Relaxed structures: MgPb2S2Se

Films of MgPb2S2Se with (11-20) faces were cut to different thicknesses. Each has the bulk's composition, and bare surfaces. The in-plane lattice was held at the bulk's, and all atoms relaxed.

MgPb2S2Se (P3m1), relaxed in HSE06:
{"group": "P3m1", "cell": {"a": 4.081, "c": 10.184}, "sites": [["Mg", "1b", "1/3", "2/3", 0.3221], ["Pb", "1a", 0, 0, 0.0093], ["Pb", "1c", "2/3", "1/3", 0.6604], ["S", "1b", "1/3", "2/3", 0.8396], ["S", "1c", "2/3", "1/3", 0.1949], ["Se", "1a", 0, 0, 0.4737]]}

The (11-20) surface of MgPb2S2Se (P3m1), 4.1 Å film, relaxed in HSE06:
12
Lattice="10.1873 0 0 0 7.0667 0 0 0 15.0251" pbc="T T F"
Pb 10.16 3.417 6.449
Se 5.137 3.119 6.485
Pb 3.441 5.902 6.465
S 8.395 6.391 6.669
S 1.66 1.179 6.928
Mg 6.862 1.191 7.375
Mg 6.862 4.725 7.65
S 1.66 4.712 8.097
S 8.395 2.858 8.356
Se 5.137 6.653 8.54
Pb 3.441 2.369 8.561
Pb 10.16 6.95 8.576

The (11-20) surface of MgPb2S2Se (P3m1), 4.1 Å film, relaxed in PBEsol:
12
Lattice="10.0872 0 0 0 7.0147 0 0 0 15.0251" pbc="T T F"
Se 5.09 3.089 6.457
Pb 10.053 3.498 6.479
Pb 3.393 5.84 6.498
S 8.334 6.28 6.649
S 1.65 1.187 6.838
Mg 6.786 1.15 7.346
Mg 6.786 4.658 7.679
S 1.65 4.694 8.187
S 8.334 2.773 8.376
Pb 3.393 2.333 8.527
Pb 10.053 7.005 8.547
Se 5.09 6.596 8.568

The (11-20) surface of MgPb2S2Se (P3m1), 4.1 Å film, relaxed in r2SCAN:
12
Lattice="10.2247 0 0 0 7.067 0 0 0 15.0251" pbc="T T F"
Pb 10.193 3.431 6.445
Se 5.163 3.106 6.487
Pb 3.45 5.913 6.461
S 8.428 6.384 6.668
S 1.667 1.182 6.925
Mg 6.885 1.185 7.373
Mg 6.885 4.719 7.652
S 1.667 4.716 8.101
S 8.428 2.851 8.357
Se 5.163 6.64 8.538
Pb 3.45 2.379 8.564
Pb 10.193 6.964 8.58

The (11-20) surface of MgPb2S2Se (P3m1), 6.1 Å film, relaxed in HSE06:
18
Lattice="10.1873 0 0 0 7.0667 0 0 0 17.0502" pbc="T T F"
S 1.837 1.084 6.447
Se 5.687 3.122 6.445
Pb 3.116 6.004 6.421
Pb 9.787 3.959 6.476
S 8.19 6.032 6.715
Mg 6.905 1.023 6.936
Pb 0.128 0.242 8.525
Pb 3.725 2.371 8.525
S 8.554 2.576 8.525
Mg 6.792 4.534 8.525
S 1.47 4.694 8.525
Se 5.068 6.737 8.525
Mg 6.905 1.023 10.114
S 8.19 6.032 10.336
S 1.837 1.084 10.603
Se 5.687 3.122 10.605
Pb 9.787 3.959 10.574
Pb 3.116 6.004 10.629

The (11-20) surface of MgPb2S2Se (P3m1), 6.1 Å film, relaxed in PBEsol:
18
Lattice="10.0872 0 0 0 7.0147 0 0 0 17.0502" pbc="T T F"
Se 5.62 3.129 6.449
Pb 3.06 5.987 6.435
S 1.779 1.147 6.485
Pb 9.77 3.853 6.492
S 8.133 5.957 6.721
Mg 6.836 1.012 6.93
Pb 0.066 0.201 8.525
Pb 3.655 2.369 8.525
S 8.462 2.531 8.525
Mg 6.737 4.513 8.525
S 1.512 4.652 8.525
Se 5.001 6.697 8.525
Mg 6.836 1.012 10.12
S 8.133 5.957 10.329
S 1.779 1.147 10.565
Se 5.62 3.129 10.601
Pb 9.77 3.853 10.558
Pb 3.06 5.987 10.616

The (11-20) surface of MgPb2S2Se (P3m1), 6.1 Å film, relaxed in r2SCAN:
18
Lattice="10.2247 0 0 0 7.067 0 0 0 17.0502" pbc="T T F"
Se 5.708 3.126 6.442
Pb 3.122 6 6.422
S 1.846 1.096 6.453
Pb 9.835 3.946 6.47
S 8.228 6.034 6.712
Mg 6.927 1.021 6.929
Pb 0.118 0.243 8.525
Pb 3.727 2.379 8.525
S 8.575 2.57 8.525
Mg 6.816 4.538 8.525
S 1.478 4.686 8.525
Se 5.09 6.741 8.525
Mg 6.927 1.021 10.121
S 8.228 6.034 10.339
S 1.846 1.096 10.598
Se 5.708 3.126 10.608
Pb 9.835 3.946 10.581
Pb 3.122 6 10.628

The (11-20) surface of MgPb2S2Se (P3m1), 8.1 Å film, relaxed in HSE06:
24
Lattice="10.1873 0 0 0 7.0667 0 0 0 19.0752" pbc="T T F"
Se 5.229 3.118 6.122
Pb 0.039 3.457 6.161
Pb 3.353 5.922 6.181
S 8.328 6.348 6.328
S 1.638 1.164 6.397
Mg 6.861 1.19 6.978
Mg 6.864 4.691 7.358
S 1.667 4.721 7.917
S 8.435 2.788 8.05
Pb 10.107 0.012 8.211
Pb 3.457 2.309 8.169
Se 5.144 6.681 8.208
Se 5.144 3.148 10.867
Pb 10.107 3.545 10.865
Pb 3.457 5.842 10.906
S 8.435 6.321 11.025
S 1.667 1.188 11.158
Mg 6.864 1.158 11.717
Mg 6.861 4.723 12.098
S 8.328 2.815 12.748
S 1.638 4.697 12.678
Pb 3.353 2.388 12.895
Pb 0.039 6.99 12.914
Se 5.229 6.652 12.953

The (11-20) surface of MgPb2S2Se (P3m1), 8.1 Å film, relaxed in PBEsol:
24
Lattice="10.0872 0 0 0 7.0147 0 0 0 19.0752" pbc="T T F"
Se 5.207 3.131 6.245
Pb 0.006 3.49 6.33
Pb 3.337 5.875 6.34
S 1.612 1.157 6.37
S 8.24 6.223 6.475
Mg 6.798 1.165 7.082
Mg 6.778 4.64 7.632
S 1.664 4.693 8.108
Pb 3.373 2.265 8.225
Pb 10.039 0.068 8.301
S 8.361 2.703 8.25
Se 5.108 6.677 8.392
Se 5.108 3.17 10.683
Pb 10.039 3.575 10.774
S 8.361 6.21 10.825
Pb 3.373 5.773 10.85
S 1.664 1.186 10.967
Mg 6.778 1.133 11.443
Mg 6.798 4.673 11.993
S 8.24 2.716 12.6
Pb 3.337 2.368 12.735
S 1.612 4.665 12.705
Pb 0.006 6.998 12.745
Se 5.207 6.639 12.83

The (11-20) surface of MgPb2S2Se (P3m1), 8.1 Å film, relaxed in r2SCAN:
24
Lattice="10.2247 0 0 0 7.067 0 0 0 19.0752" pbc="T T F"
Se 5.267 3.116 6.167
Pb 0.028 3.468 6.2
Pb 3.364 5.931 6.21
S 1.641 1.166 6.393
S 8.355 6.336 6.38
Mg 6.888 1.185 7.019
Mg 6.885 4.688 7.429
S 1.677 4.723 7.958
S 8.464 2.777 8.109
Pb 10.154 0.026 8.249
Pb 3.458 2.304 8.195
Se 5.169 6.682 8.249
Se 5.169 3.149 10.826
Pb 10.154 3.559 10.826
Pb 3.458 5.838 10.881
S 8.464 6.311 10.966
S 1.677 1.189 11.117
Mg 6.885 1.155 11.647
Mg 6.888 4.719 12.056
S 8.355 2.802 12.696
S 1.641 4.7 12.682
Pb 3.364 2.397 12.865
Se 5.267 6.65 12.908
Pb 0.028 7.001 12.875

The (11-20) surface of MgPb2S2Se (P3m1), 10.1 Å film, relaxed in HSE06:
30
Lattice="10.1873 0 0 0 7.0667 0 0 0 21.1003" pbc="T T F"
Pb 3.117 6.064 6.132
Pb 9.519 3.712 6.349
S 1.629 1.127 6.407
Se 5.887 3.188 6.435
S 8.229 6.081 6.801
Mg 6.931 1.054 7.211
S 1.505 4.59 7.799
Pb 3.562 2.409 8.096
Se 4.91 6.749 8.323
Pb 0.088 0.004 8.428
Mg 6.832 4.713 8.578
S 8.589 2.48 8.672
S 1.952 1.356 10.55
Mg 7.18 1.413 10.55
Se 5.433 3.356 10.55
Pb 0.316 3.483 10.55
Pb 3.356 5.936 10.55
S 7.883 6.117 10.55
S 8.589 2.48 12.428
Mg 6.832 4.713 12.522
Pb 0.088 0.004 12.673
Se 4.91 6.749 12.777
Pb 3.562 2.409 13.004
S 1.505 4.59 13.302
Mg 6.931 1.054 13.889
S 8.229 6.081 14.299
S 1.629 1.127 14.693
Se 5.887 3.188 14.665
Pb 9.519 3.712 14.752
Pb 3.117 6.064 14.968

The (11-20) surface of MgPb2S2Se (P3m1), 10.1 Å film, relaxed in PBEsol:
30
Lattice="10.0872 0 0 0 7.0147 0 0 0 21.1003" pbc="T T F"
Pb 3.155 6.089 6.296
Se 5.748 3.195 6.44
S 1.595 1.176 6.46
Pb 9.571 3.627 6.463
S 8.149 5.999 6.784
Mg 6.881 1.065 7.154
S 1.563 4.615 7.982
Pb 3.526 2.402 8.19
Pb 0.023 0.031 8.496
Mg 6.791 4.636 8.547
Se 4.98 6.778 8.498
S 8.424 2.442 8.707
Mg 6.823 1.17 10.55
S 1.883 1.308 10.55
Se 5.344 3.375 10.55
Pb 0.223 3.491 10.55
Pb 3.221 5.818 10.55
S 7.957 5.953 10.55
S 8.424 2.442 12.393
Pb 0.023 0.031 12.604
Mg 6.791 4.636 12.554
Se 4.98 6.778 12.602
Pb 3.526 2.402 12.91
S 1.563 4.615 13.119
Mg 6.881 1.065 13.946
S 8.149 5.999 14.316
S 1.595 1.176 14.64
Pb 9.571 3.627 14.637
Se 5.748 3.195 14.661
Pb 3.155 6.089 14.805

The (11-20) surface of MgPb2S2Se (P3m1), 10.1 Å film, relaxed in r2SCAN:
30
Lattice="10.2247 0 0 0 7.067 0 0 0 21.1003" pbc="T T F"
Pb 3.139 6.069 6.141
Pb 9.599 3.713 6.347
S 1.628 1.135 6.406
Se 5.877 3.182 6.426
S 8.256 6.075 6.79
Mg 6.953 1.051 7.186
S 1.517 4.6 7.828
Pb 3.573 2.411 8.103
Se 4.94 6.749 8.329
Pb 0.08 0.011 8.438
Mg 6.859 4.705 8.564
S 8.601 2.481 8.661
S 1.944 1.351 10.55
Mg 7.215 1.408 10.55
Se 5.463 3.353 10.55
Pb 0.306 3.502 10.55
Pb 3.363 5.921 10.55
S 7.922 6.111 10.55
S 8.601 2.481 12.44
Mg 6.859 4.705 12.536
Pb 0.08 0.011 12.663
Se 4.94 6.749 12.771
Pb 3.573 2.411 12.998
S 1.517 4.6 13.273
Mg 6.953 1.051 13.914
S 8.256 6.075 14.31
S 1.628 1.135 14.694
Se 5.877 3.182 14.675
Pb 9.599 3.713 14.753
Pb 3.139 6.069 14.959
